Relaxed structures: Cd3Se2Te

In Cd3Se2Te, one Te atom in 4 was replaced by Sb or Bi. All runs used one cell of 24 atoms, in which the atoms and the lattice relaxed.

Sb substituting for Te in Cd3Se2Te (P3m1), 1 in 4, spin-polarized, relaxed in PBE (VASP):
{"group": "P3m1", "cell": {"a": 8.902, "c": 11.122}, "sites": [["Cd", "1a", 0, 0, 0.0104], ["Cd", "1b", "1/3", "2/3", 0.3294], ["Cd", "1c", "2/3", "1/3", 0.6546], ["Cd", "3d", 0.163, 0.3261, 0.6475], ["Cd", "3d", 0.3351, 0.1676, 0.3331], ["Cd", "3d", 0.5009, 0.0018, 0.0139], ["Sb", "1a", 0, 0, 0.7587], ["Se", "1b", "1/3", "2/3", 0.0878], ["Se", "1c", "2/3", "1/3", 0.4139], ["Se", "3d", 0.1672, 0.3345, 0.408], ["Se", "3d", 0.3339, 0.167, 0.0917], ["Te", "3d", 0.0029, 0.5015, 0.7541]]}

Bi substituting for Te in Cd3Se2Te (P3m1), 1 in 4, spin-polarized, relaxed in PBE (VASP):
{"group": "P3m1", "cell": {"a": 8.919, "c": 11.164}, "sites": [["Bi", "1a", 0, 0, 0.7618], ["Cd", "1a", 0, 0, 0.0198], ["Cd", "1b", "1/3", "2/3", 0.3269], ["Cd", "1c", "2/3", "1/3", 0.656], ["Cd", "3d", 0.166, 0.3319, 0.6446], ["Cd", "3d", 0.3366, 0.1683, 0.3338], ["Cd", "3d", 0.5007, 0.0014, 0.0132], ["Se", "1b", "1/3", "2/3", 0.0862], ["Se", "1c", "2/3", "1/3", 0.4157], ["Se", "3d", 0.1676, 0.3352, 0.406], ["Se", "3d", 0.3363, 0.1681, 0.093], ["Te", "3d", 0.0027, 0.5014, 0.7541]]}
